Relaxed structures: La3BiO

In La3BiO, one Bi atom in 7 was replaced by Ge or W. All runs used one cell of 35 atoms, in which the atoms and the lattice relaxed.

La3BiO (R-3m), relaxed in r2SCAN+rVV10:
{"group": "R-3m", "cell": {"a": 7.14, "c": 8.731}, "sites": [["Bi", "3a", 0, 0, 0], ["La", "9e", 0, 0.5, 0], ["O", "3b", 0, 0, 0.5]]}

La3BiO (R-3m), relaxed in HSE06:
{"group": "R-3m", "cell": {"a": 7.156, "c": 8.742}, "sites": [["Bi", "3a", 0, 0, 0], ["La", "9e", 0, 0.5, 0], ["O", "3b", 0, 0, 0.5]]}

La3BiO (R-3m), relaxed in HSE12:
{"group": "R-3m", "cell": {"a": 7.153, "c": 8.74}, "sites": [["Bi", "3a", 0, 0, 0], ["La", "9e", 0, 0.5, 0], ["O", "3b", 0, 0, 0.5]]}

Ge substituting for Bi in La3BiO (R-3m), 1 in 7, relaxed in r2SCAN:
{"group": "R-3", "cell": {"a": 18.93, "c": 8.75}, "sites": [["Bi", "18f", 0.0471, 0.2386, 0.6643], ["Ge", "3a", 0, 0, 0], ["La", "9e", 0, 0.5, 0], ["La", "18f", 0.0226, 0.1164, 0.3278], ["La", "18f", 0.0227, 0.6169, 0.3374], ["La", "18f", 0.0694, 0.8609, 0.0006], ["O", "3b", 0, 0, 0.5], ["O", "18f", 0.0474, 0.2374, 0.1669]]}

Ge substituting for Bi in La3BiO (R-3m), 1 in 7, relaxed in PBEsol:
{"group": "R-3", "cell": {"a": 18.675, "c": 8.632}, "sites": [["Bi", "18f", 0.0474, 0.2385, 0.6649], ["Ge", "3a", 0, 0, 0], ["La", "9e", 0, 0.5, 0], ["La", "18f", 0.0228, 0.1168, 0.3285], ["La", "18f", 0.0231, 0.6176, 0.3361], ["La", "18f", 0.0696, 0.8603, 0.0007], ["O", "3b", 0, 0, 0.5], ["O", "18f", 0.0474, 0.2373, 0.1666]]}

Ge substituting for Bi in La3BiO (R-3m), 1 in 7, relaxed in r2SCAN+rVV10:
{"group": "R-3", "cell": {"a": 18.836, "c": 8.706}, "sites": [["Bi", "18f", 0.0471, 0.2386, 0.6642], ["Ge", "3a", 0, 0, 0], ["La", "9e", 0, 0.5, 0], ["La", "18f", 0.0226, 0.1165, 0.3278], ["La", "18f", 0.0227, 0.6169, 0.3374], ["La", "18f", 0.0695, 0.8609, 0.0005], ["O", "3b", 0, 0, 0.5], ["O", "18f", 0.0474, 0.2374, 0.1669]]}

Ge substituting for Bi in La3BiO (R-3m), 1 in 7, relaxed in HSE06:
{"group": "R-3", "cell": {"a": 18.874, "c": 8.722}, "sites": [["Bi", "18f", 0.047, 0.2387, 0.6641], ["Ge", "3a", 0, 0, 0], ["La", "9e", 0, 0.5, 0], ["La", "18f", 0.0224, 0.6165, 0.3384], ["La", "18f", 0.0224, 0.1165, 0.3282], ["La", "18f", 0.0692, 0.8611, 0.0008], ["O", "3b", 0, 0, 0.5], ["O", "18f", 0.0473, 0.2373, 0.1669]]}

Ge substituting for Bi in La3BiO (R-3m), 1 in 7, relaxed in HSE12:
{"group": "R-3", "cell": {"a": 18.866, "c": 8.719}, "sites": [["Bi", "18f", 0.0468, 0.2388, 0.6637], ["Ge", "3a", 0, 0, 0], ["La", "9e", 0, 0.5, 0], ["La", "18f", 0.0221, 0.616, 0.3394], ["La", "18f", 0.0222, 0.1163, 0.3279], ["La", "18f", 0.069, 0.8614, 0.0009], ["O", "3b", 0, 0, 0.5], ["O", "18f", 0.0474, 0.2374, 0.1671]]}

W substituting for Bi in La3BiO (R-3m), 1 in 7, relaxed in r2SCAN:
{"group": "R-3", "cell": {"a": 18.933, "c": 8.794}, "sites": [["Bi", "18f", 0.0461, 0.2393, 0.6632], ["La", "9e", 0, 0.5, 0], ["La", "18f", 0.021, 0.6147, 0.3401], ["La", "18f", 0.0214, 0.1145, 0.3251], ["La", "18f", 0.0679, 0.8641, 0.0014], ["O", "3b", 0, 0, 0.5], ["O", "18f", 0.0468, 0.2368, 0.1698], ["W", "3a", 0, 0, 0]]}

W substituting for Bi in La3BiO (R-3m), 1 in 7, relaxed in PBEsol:
{"group": "R-3", "cell": {"a": 18.674, "c": 8.659}, "sites": [["Bi", "18f", 0.0467, 0.2394, 0.6636], ["La", "9e", 0, 0.5, 0], ["La", "18f", 0.0218, 0.1151, 0.3263], ["La", "18f", 0.022, 0.6157, 0.3383], ["La", "18f", 0.0684, 0.8632, 0.0011], ["O", "3b", 0, 0, 0.5], ["O", "18f", 0.047, 0.2368, 0.1683], ["W", "3a", 0, 0, 0]]}

W substituting for Bi in La3BiO (R-3m), 1 in 7, relaxed in r2SCAN+rVV10:
{"group": "R-3", "cell": {"a": 18.836, "c": 8.751}, "sites": [["Bi", "18f", 0.0462, 0.2392, 0.6632], ["La", "9e", 0, 0.5, 0], ["La", "18f", 0.0211, 0.6148, 0.3399], ["La", "18f", 0.0214, 0.1146, 0.3254], ["La", "18f", 0.068, 0.8639, 0.0014], ["O", "3b", 0, 0, 0.5], ["O", "18f", 0.0468, 0.2369, 0.1696], ["W", "3a", 0, 0, 0]]}

W substituting for Bi in La3BiO (R-3m), 1 in 7, relaxed in HSE06:
{"group": "R-3", "cell": {"a": 18.877, "c": 8.779}, "sites": [["Bi", "18f", 0.0459, 0.2395, 0.6631], ["La", "9e", 0, 0.5, 0], ["La", "18f", 0.0205, 0.6141, 0.3411], ["La", "18f", 0.021, 0.1146, 0.3258], ["La", "18f", 0.0675, 0.8641, 0.0018], ["O", "3b", 0, 0, 0.5], ["O", "18f", 0.0469, 0.2367, 0.1704], ["W", "3a", 0, 0, 0]]}

W substituting for Bi in La3BiO (R-3m), 1 in 7, relaxed in HSE12:
{"group": "R-3", "cell": {"a": 18.868, "c": 8.787}, "sites": [["Bi", "18f", 0.0456, 0.2395, 0.6628], ["La", "9e", 0, 0.5, 0], ["La", "18f", 0.0199, 0.6135, 0.3424], ["La", "18f", 0.0208, 0.1145, 0.3257], ["La", "18f", 0.0672, 0.8642, 0.002], ["O", "3b", 0, 0, 0.5], ["O", "18f", 0.0469, 0.2369, 0.1712], ["W", "3a", 0, 0, 0]]}
